Relaxed structures: Ba2ZrSnO6

In Ba2ZrSnO6, every Zr atom was replaced by Ti or Pb. Each began in the structure of Ba2ZrSnO6, and the atoms and the lattice relaxed within its symmetry.

Ba2TiSnO6 (Fm-3m), held on the lattice of Ba2ZrSnO6, relaxed in PBE (VASP):
{"group": "Fm-3m", "cell": {"a": 8.417}, "sites": [["Ba", "8c", 0.25, 0.25, 0.25], ["O", "24e", 0, 0, 0.2432], ["Sn", "4b", 0, 0, 0.5], ["Ti", "4a", 0, 0, 0]]}
